Relaxed structures: CdZnSe2

Films of CdZnSe2 with (11-20) faces were cut to different thicknesses. Each has the bulk's composition, and bare surfaces. The in-plane lattice was held at the bulk's, and all atoms relaxed.

The (11-20) surface of CdZnSe2 (P3m1), 4.1 Å film, relaxed in LDA:
8
Lattice="6.7552 0 0 0 7.0524 0 0 0 15.0364" pbc="T T F"
Se 5.671 1.122 6.182
Se 2.507 5.921 6.449
Zn 3.54 0.872 7.145
Cd 0.104 6.189 7.243
Cd 0.104 2.663 7.793
Zn 3.54 4.398 7.891
Se 2.507 2.395 8.588
Se 5.671 4.649 8.855

The (11-20) surface of CdZnSe2 (P3m1), 6.1 Å film, relaxed in LDA:
12
Lattice="6.7552 0 0 0 7.0524 0 0 0 17.0729" pbc="T T F"
Se 5.723 1.342 6.257
Se 2.61 5.767 6.449
Cd 0.161 6.251 6.857
Zn 3.568 0.791 6.997
Cd 6.611 2.243 8.536
Se 2.521 2.335 8.536
Zn 3.252 4.739 8.536
Se 5.713 4.694 8.536
Zn 3.568 0.791 10.076
Cd 0.161 6.251 10.216
Se 2.61 5.767 10.624
Se 5.723 1.342 10.815

The (11-20) surface of CdZnSe2 (P3m1), 8.1 Å film, relaxed in LDA:
16
Lattice="6.7552 0 0 0 7.0524 0 0 0 19.1093" pbc="T T F"
Se 5.727 1.283 6.15
Se 2.613 5.808 6.508
Cd 0.175 6.277 6.993
Zn 3.622 0.807 7.062
Cd 6.685 2.291 8.317
Zn 3.29 4.709 8.517
Se 2.553 2.345 8.553
Se 5.734 4.689 8.61
Se 5.734 1.163 10.499
Zn 3.29 1.183 10.593
Se 2.553 5.871 10.557
Cd 6.685 5.817 10.793
Zn 3.622 4.333 12.047
Cd 0.175 2.751 12.116
Se 2.613 2.282 12.601
Se 5.727 4.809 12.959
